Monoclinic La3Pd2Sn4 from first principles

The starting structure is a calculated one from the Alexandria database (agm003338712).

Our DFT code relaxed the cell in r2SCAN, with our DFT code's soft PAW datasets, plane waves to 500 eV, Gaussian smearing of 0.1 eV. That geometry also served for the hybrid HSE06 (our DFT code). A copy was also relaxed with PBEsol (our DFT code) and the machine-learned potential PET-OMat-S.

Computing times, on virtual CPUs of a shared AMD EPYC server
Method | k-points | One run
r2SCAN (our DFT code) | 7×7×4 | 1.7 min on 1 CPU
r2SCAN (VASP) | 7×7×4 | not given
PBEsol (our DFT code) | 7×7×4 | 62 s on 1 CPU
r2SCAN+SOC (our DFT code) | 7×7×4 | 90 s on 4 CPUs
OFR2 (VASP) | 7×7×4 | not given
HSE06 (our DFT code) | 7×7×4 | 58 s on 8 CPUs
PET-OMat-S | n/a | under 1 s on 1 CPU
One run is the wall time to compute the 9-atom cell from scratch, at fixed geometry with those k-points, plus any analysis of its bands, orbitals and charges, which differs between methods.

HSE06 tends to make a metal's bands too wide and its moments too large, so a GGA is often nearer to measurement. The density of states is a broadened average over interpolated bands, and can be 20% or more from the value at the Fermi level itself.

data_La3Pd2Sn4
_symmetry_space_group_name_H-M 'C2/m'
_symmetry_Int_Tables_number 12
_cell_length_a 11.686
_cell_length_b 4.714
_cell_length_c 9.043
_cell_angle_alpha 90
_cell_angle_beta 105.54
_cell_angle_gamma 90
loop_
_atom_site_label
_atom_site_fract_x
_atom_site_fract_y
_atom_site_fract_z
Pd1 0.3056 0 0.6269
Sn1 0.086 0 0.3972
Sn2 0.7082 0 0.0753
La1 0 0 0
La2 0.3702 0 0.311

Property | r2SCAN | HSE06 | PBEsol | PET-OMat-S
Formation energy (eV/atom) | −0.909 | n/a | −0.869 | −0.845
Volume per atom (Å³) | 26.66 | n/a | 25.66 | 26.75
Bulk modulus (GPa) | n/a | n/a | 76 | 65
Density of states at E_F (states/eV per atom) | 0.50 | 0.39 | 0.58 | n/a
Highest phonon at Γ (cm⁻¹) | n/a | n/a | 181 | 179

It has no band gap in r2SCAN. It has none in HSE06 either.

At 0 K, PBEsol finds no imaginary vibration at the zone centre.